Computed properties of Sr6TaS8 (Fm-3m)

Sr6TaS8 was modelled from Sr6TaO8 (Fm-3m) by replacing O by S.

The geometry is from r2SCAN (VASP, 520 eV cutoff) under symmetry constraints. Values from PBEsol (VASP) and the machine-learned potential SevenNet-0 follow a separate relaxation.

Computing times, on virtual CPUs of a shared Intel Xeon server
Method | k-points | One run
r2SCAN (VASP) | 4×4×4 | not given
r2SCAN (GPAW) | 4×4×4 | 6 min on 8 CPUs
PBEsol (VASP) | 4×4×4 | not given
LAK (VASP) | 4×4×4 | not given
SevenNet-0 | n/a | under 1 s on 1 CPU
One run is the wall time to compute the 15-atom cell from scratch, at fixed geometry with those k-points, plus any analysis of its bands, orbitals and charges, which differs between methods.

The formation energy's elemental references include the S8 molecule. The density of states is a broadened average over interpolated bands, and can be 20% or more from the value at the Fermi level itself.

The crystal is cubic (Fm-3m). Its primitive cell in POSCAR format:
Sr6TaS8
1.0
-4.1965 -4.1965 5.9348
-4.1965 4.1965 5.9348
-8.393 0 0
S Sr Ta
8 6 1
Direct
0.25 0.25 0.25
0.75 0.75 0.75
0.7859 0.2141 0.2141
0.2141 0.7859 0.7859
0.2141 0.7859 0.2141
0.7859 0.2141 0.7859
0.2141 0.2141 0.7859
0.7859 0.7859 0.2141
0.5 0 0
0.5 0 0.5
0 0.5 0.5
0 0.5 0
0.5 0.5 0
0 0 0.5
0 0 0

Property | Method and value
Formation energy (eV/atom) | r2SCAN gives −2.128, PBEsol gives −1.886, SevenNet-0 gives −1.862
Volume per atom (Å³) | r2SCAN gives 27.87, PBEsol gives 26.93, SevenNet-0 gives 28.16
Bulk modulus (GPa) | SevenNet-0 gives 46
Density of states within 0.4 eV of E_F (states/eV per atom) | r2SCAN gives 0.45, PBEsol gives 0.42

It has no band gap in r2SCAN, and the states at the Fermi level are mainly Ta d. The hybrid HSE06 in the program VASP has no result, as it failed a test of convergence.

At 0 K, SevenNet-0 finds no imaginary vibration at the zone centre.